Relaxed structures: Co2NiGe6

Hydrostatic pressure was applied to Co2NiGe6. The atoms and the lattice relaxed at each pressure.

Co2NiGe6 (P-3m1), at 3 GPa, relaxed in LDA (GPAW):
{"group": "P-3m1", "cell": {"a": 3.916, "c": 9.512}, "sites": [["Co", "2d", "1/3", "2/3", 0.332], ["Ge", "2c", 0, 0, 0.2557], ["Ge", "2d", "1/3", "2/3", 0.085], ["Ge", "2d", "1/3", "2/3", 0.5825], ["Ni", "1a", 0, 0, 0]]}

Co2NiGe6 (P-3m1), at 6 GPa, relaxed in LDA (GPAW):
{"group": "P-3m1", "cell": {"a": 3.892, "c": 9.458}, "sites": [["Co", "2d", "1/3", "2/3", 0.332], ["Ge", "2c", 0, 0, 0.2556], ["Ge", "2d", "1/3", "2/3", 0.085], ["Ge", "2d", "1/3", "2/3", 0.5825], ["Ni", "1a", 0, 0, 0]]}

Co2NiGe6 (P-3m1), at 9 GPa, relaxed in LDA (GPAW):
{"group": "P-3m1", "cell": {"a": 3.871, "c": 9.408}, "sites": [["Co", "2d", "1/3", "2/3", 0.3319], ["Ge", "2c", 0, 0, 0.2554], ["Ge", "2d", "1/3", "2/3", 0.0849], ["Ge", "2d", "1/3", "2/3", 0.5825], ["Ni", "1a", 0, 0, 0]]}

Co2NiGe6 (P-3m1), at 12 GPa, relaxed in LDA (GPAW):
{"group": "P-3m1", "cell": {"a": 3.851, "c": 9.363}, "sites": [["Co", "2d", "1/3", "2/3", 0.3319], ["Ge", "2c", 0, 0, 0.2553], ["Ge", "2d", "1/3", "2/3", 0.0848], ["Ge", "2d", "1/3", "2/3", 0.5825], ["Ni", "1a", 0, 0, 0]]}
